Relaxed structures: ZnS

One point defect at a time was put into ZnS: S vacancy (site 1 of 3); Zn-on-S antisite (site 1 of 3); Zn vacancy (site 3 of 3). The perfect cell has 36 atoms. Its lattice was held, and the atoms relaxed.

A neutral Zn-on-S antisite (site 1 of 3) in ZnS (P63mc), 36-atom cell, spin-polarized, relaxed in PBEsol (GPAW):
{"group": "P31m", "cell": {"a": 6.555, "c": 18.57}, "sites": [["S", "1a", 0, 0, 0.2922], ["S", "2b", "1/3", "2/3", 0.2943], ["S", "2b", "1/3", "2/3", 0.9579], ["S", "3c", 0, 0.3334, 0.4583], ["S", "3c", 0, 0.3387, 0.7885], ["S", "3c", 0, 0.6642, 0.1289], ["S", "3c", 0, 0.6689, 0.6235], ["Zn", "1a", 0, 0, 0.1674], ["Zn", "1a", 0, 0, 0.8231], ["Zn", "1a", 0, 0, 0.9521], ["Zn", "2b", "1/3", "2/3", 0.1706], ["Zn", "2b", "1/3", "2/3", 0.8319], ["Zn", "3c", 0, 0.332, 0.3343], ["Zn", "3c", 0, 0.3365, 0.6643], ["Zn", "3c", 0, 0.6552, 0.0049], ["Zn", "3c", 0, 0.6671, 0.4993]]}
